Relaxed structures: TiSnS2Se2

In a sheet of TiSnS2Se2, a fraction x of the Sn atoms was replaced by V. Every composition used one cell of 12 atoms with 2 of these sites, and the atoms and the in-plane lattice relaxed.

A sheet of Ti2VSnS4Se4, spin-polarized, unstable to distortion according to a learned potential, relaxed in PBEsol (GPAW):
12
Lattice="0 -7.008 0 6.0069 3.504 0 0 0 16.2402" pbc="T T F"
Se 4.995 -1.859 6.528
Se 4.995 1.859 6.528
S 2.142 -3.504 6.698
S 1.967 0 6.776
Sn 0 -3.504 8.12
Ti 3.003 -1.752 8.12
V 0 0 8.12
Ti 3.003 1.752 8.12
S 4.039 -3.504 9.464
S 3.865 0 9.543
Se 1.012 -5.363 9.712
Se 1.012 -1.645 9.712

A sheet of TiVS2Se2, spin-polarized, relaxed in PBEsol (GPAW):
12
Lattice="0 -6.5882 0 5.7141 3.2941 0 0 0 16.2053" pbc="T T F"
Se 4.796 -1.647 6.496
Se 4.796 1.647 6.496
S 1.873 -3.294 6.678
S 1.873 0 6.678
V 0 -3.294 8.103
Ti 2.857 -1.647 8.103
V 0 0 8.103
Ti 2.857 1.647 8.103
S 3.842 -3.294 9.528
S 3.842 0 9.528
Se 0.918 -4.941 9.71
Se 0.918 -1.647 9.71
